Crystal record: CuSbPI (P3m1)

The starting structure is that of MnTe (P6_3/mmc), with Te replaced by equal parts of P and I and Mn replaced by equal parts of Cu and Sb in one ordered arrangement.

Method
Structure relaxed by PBE+D3(BJ) in the program VASP. Relaxed separately: the machine-learned potential MACE-MPA-0+D3(BJ).

Computing times, on virtual CPUs of a shared server
Method | k-points | One run
PBE+D3(BJ) (VASP) | 9×9×4 | not given
SCAN (GPAW) | 9×9×4 | 4 min on 2 CPUs
MACE-MPA-0+D3(BJ) | n/a | under 1 s on 1 CPU
One run is the wall time to compute the 4-atom cell from scratch, at fixed geometry with those k-points, plus any analysis of its bands, orbitals and charges, which differs between methods.

A machine-learned potential finds that this structure, once disturbed, distorts and gains at least 41 meV per atom. The formation energy's elemental references include the I2 molecule and orthorhombic P.

Structure
The crystal is trigonal (P3m1). Its primitive cell in POSCAR format:
CuSbPI
1.0
3.9034 0 0
-1.9517 3.3804 0
0 0 7.0466
P Cu Sb I
1 1 1 1
Direct
0.6667 0.3333 0.7177
0 0 0.5412
0 0 0.9272
0.3333 0.6667 0.3139

Cu has 3 I at 2.76, 3 P at 2.57 and 1 Sb at 2.72 Å.

Properties
Formation energy (eV/atom): PBE+D3(BJ) gives −0.053, MACE-MPA-0+D3(BJ) gives −0.084
Volume per atom (Å³): PBE+D3(BJ) gives 23.24, MACE-MPA-0+D3(BJ) gives 23.23
Highest TO phonon at Γ (cm⁻¹): PBE+D3(BJ) gives 273, MACE-MPA-0+D3(BJ) gives 218

It has no band gap in PBE+D3(BJ). Local-orbital optB88-vdW in the program SIESTA disagrees on the volume per atom, giving 25.18 Å³.

Stability
At 0 K, PBE+D3(BJ) finds no imaginary vibration at the zone centre, though MACE-MPA-0+D3(BJ) finds it unstable against strain.